Relaxed structures: Pt2Si

In Pt2Si, every Pt atom was replaced by Co, Ni or Ru. Each began in the structure of Pt2Si, and the atoms and the lattice relaxed within its symmetry.

Co2Si (P63/mmc), unstable to distortion according to a learned potential, relaxed in r2SCAN (VASP):
{"group": "P6_3/mmc", "cell": {"a": 3.851, "c": 4.829}, "sites": [["Co", "2a", 0, 0, 0], ["Co", "2c", "1/3", "2/3", 0.25], ["Si", "2d", "1/3", "2/3", 0.75]]}

Ni2Si (P63/mmc), held on the lattice of Pt2Si, spin-polarized, relaxed in r2SCAN (VASP):
{"group": "P6_3/mmc", "cell": {"a": 4.037, "c": 6.372}, "sites": [["Ni", "2a", 0, 0, 0], ["Ni", "2c", "1/3", "2/3", 0.25], ["Si", "2d", "1/3", "2/3", 0.75]]}

Ni2Si (P63/mmc), held on the lattice of Pt2Si, spin-polarized, relaxed in PBEsol (VASP):
{"group": "P6_3/mmc", "cell": {"a": 4.068, "c": 6.109}, "sites": [["Ni", "2a", 0, 0, 0], ["Ni", "2c", "1/3", "2/3", 0.25], ["Si", "2d", "1/3", "2/3", 0.75]]}
